Relaxed structures: Nb2AsP

Films of Nb2AsP with (010) faces were cut to different thicknesses. Each has the bulk's composition, and bare surfaces. Indices refer to the conventional cell of the ordered crystal (Imm2). On the tetragonal axes of the simpler crystal in which P and As aren't told apart, (010) is of the type {100}. The in-plane lattice was held at the bulk's, and all atoms relaxed.

Nb2AsP (Imm2), relaxed in PBE (GPAW):
{"group": "Imm2", "cell": {"a": 3.383, "b": 3.43, "c": 11.59}, "sites": [["As", "2b", 0, 0.5, 0.6673], ["Nb", "2a", 0, 0, 0.4953], ["Nb", "2b", 0, 0.5, 0.2545], ["P", "2a", 0, 0, 0.9177]]}

The (010) surface of Nb2AsP (Imm2), 3.4 Å film, relaxed in PBE (GPAW):
8
Lattice="3.3829 0 0 0 11.59 0 0 0 14.7171" pbc="T T F"
As 0 7.488 4.947
Nb 1.691 8.687 6.565
Nb 0 6.273 7.126
P 0 10.407 7.151
Nb 1.691 0.478 7.591
P 1.691 4.612 7.566
Nb 0 2.892 8.152
As 1.691 1.693 9.77

The (010) surface of Nb2AsP (Imm2), 5.2 Å film, relaxed in PBE (GPAW):
12
Lattice="3.3829 0 0 0 11.59 0 0 0 16.4342" pbc="T T F"
Nb 0 2.899 6.548
As 0 7.687 6.507
Nb 1.691 0.111 6.638
P 1.691 4.686 6.566
As 1.691 2.025 8.217
Nb 0 5.7 8.217
Nb 1.691 8.769 8.217
P 0 10.739 8.217
Nb 1.691 0.111 9.796
Nb 0 2.899 9.886
P 1.691 4.686 9.868
As 0 7.687 9.927

The (010) surface of Nb2AsP (Imm2), 6.9 Å film, relaxed in PBE (GPAW):
16
Lattice="3.3829 0 0 0 11.59 0 0 0 18.1513" pbc="T T F"
As 0 7.642 6.274
P 1.691 4.556 6.549
Nb 0 2.767 6.736
Nb 1.691 0.243 6.78
Nb 0 5.713 8.027
Nb 1.691 8.828 7.956
P 0 10.766 8.25
As 1.691 2.015 8.535
As 0 7.81 9.616
P 1.691 4.971 9.901
Nb 1.691 11.508 10.124
Nb 0 3.033 10.195
Nb 0 6.038 11.371
Nb 1.691 8.562 11.415
P 0 10.351 11.603
As 1.691 1.847 11.877
